Relaxed structures: BaLaNi2As2

In BaLaNi2As2, every Ni atom was replaced by Cu, Pd or Au. Each began in the structure of BaLaNi2As2, and the atoms and the lattice relaxed within its symmetry.

BaLaNi2As2 (P-3m1), relaxed in LDA (Quantum ESPRESSO):
{"group": "P-3m1", "cell": {"a": 4.074, "c": 8.763}, "sites": [["As", "2d", "1/3", "2/3", 0.7319], ["Ba", "1a", 0, 0, 0], ["La", "1b", 0, 0, 0.5], ["Ni", "2d", "1/3", "2/3", 0.2716]]}

BaLaCu2As2 (P-3m1), relaxed in PBEsol (our DFT code):
{"group": "P-3m1", "cell": {"a": 4.184, "c": 8.866}, "sites": [["As", "2d", "1/3", "2/3", 0.7334], ["Ba", "1a", 0, 0, 0], ["Cu", "2d", "1/3", "2/3", 0.2764], ["La", "1b", 0, 0, 0.5]]}

BaLaCu2As2 (P-3m1), relaxed in LDA (Quantum ESPRESSO):
{"group": "P-3m1", "cell": {"a": 4.148, "c": 8.796}, "sites": [["As", "2d", "1/3", "2/3", 0.7335], ["Ba", "1a", 0, 0, 0], ["Cu", "2d", "1/3", "2/3", 0.2765], ["La", "1b", 0, 0, 0.5]]}

BaLaPd2As2 (P-3m1), relaxed in LDA (Quantum ESPRESSO):
{"group": "P-3m1", "cell": {"a": 4.305, "c": 8.589}, "sites": [["As", "2d", "1/3", "2/3", 0.7275], ["Ba", "1a", 0, 0, 0], ["La", "1b", 0, 0, 0.5], ["Pd", "2d", "1/3", "2/3", 0.2671]]}

BaLaAu2As2 (P-3m1), relaxed in PBEsol (our DFT code):
{"group": "P-3m1", "cell": {"a": 4.433, "c": 8.772}, "sites": [["As", "2d", "1/3", "2/3", 0.7444], ["Au", "2d", "1/3", "2/3", 0.2838], ["Ba", "1a", 0, 0, 0], ["La", "1b", 0, 0, 0.5]]}

BaLaAu2As2 (P-3m1), relaxed in LDA (Quantum ESPRESSO):
{"group": "P-3m1", "cell": {"a": 4.401, "c": 8.698}, "sites": [["As", "2d", "1/3", "2/3", 0.7453], ["Au", "2d", "1/3", "2/3", 0.2844], ["Ba", "1a", 0, 0, 0], ["La", "1b", 0, 0, 0.5]]}

BaLaAu2As2 (P-3m1), held on the lattice of BaLaNi2As2, relaxed in r2SCAN (our DFT code):
{"group": "P-3m1", "cell": {"a": 4.147, "c": 8.959}, "sites": [["As", "2d", "1/3", "2/3", 0.7564], ["Au", "2d", "1/3", "2/3", 0.285], ["Ba", "1a", 0, 0, 0], ["La", "1b", 0, 0, 0.5]]}

BaLaAu2As2 (P-3m1), held on the lattice of BaLaNi2As2, relaxed in PBEsol (our DFT code):
{"group": "P-3m1", "cell": {"a": 4.104, "c": 8.831}, "sites": [["As", "2d", "1/3", "2/3", 0.7587], ["Au", "2d", "1/3", "2/3", 0.2854], ["Ba", "1a", 0, 0, 0], ["La", "1b", 0, 0, 0.5]]}

BaLaAu2As2 (P-3m1), held on the lattice of BaLaNi2As2, relaxed in LDA (Quantum ESPRESSO):
{"group": "P-3m1", "cell": {"a": 4.074, "c": 8.763}, "sites": [["As", "2d", "1/3", "2/3", 0.7603], ["Au", "2d", "1/3", "2/3", 0.2871], ["Ba", "1a", 0, 0, 0], ["La", "1b", 0, 0, 0.5]]}
